Relaxed structures: Ag2PbAsI

In Ag2PbAsI, every As atom was replaced by P, Sb or Bi. Each began in the structure of Ag2PbAsI, and the atoms and the lattice relaxed within its symmetry.

Ag2PbAsI (P3m1), relaxed in rev-vdW-DF2 (VASP):
{"group": "P3m1", "cell": {"a": 4.465, "c": 8.029}, "sites": [["Ag", "1a", 0, 0, 0.5674], ["Ag", "1b", "1/3", "2/3", 0.3523], ["As", "1a", 0, 0, 0.2484], ["I", "1b", "1/3", "2/3", 0.7594], ["Pb", "1c", "2/3", "1/3", 0.0726]]}

Ag2PbSbI (P3m1), held on the lattice of Ag2PbAsI, relaxed in rev-vdW-DF2 (VASP):
{"group": "P3m1", "cell": {"a": 4.465, "c": 8.027}, "sites": [["Ag", "1a", 0, 0, 0.5772], ["Ag", "1b", "1/3", "2/3", 0.3767], ["I", "1b", "1/3", "2/3", 0.7592], ["Pb", "1c", "2/3", "1/3", 0.0471], ["Sb", "1a", 0, 0, 0.2398]]}
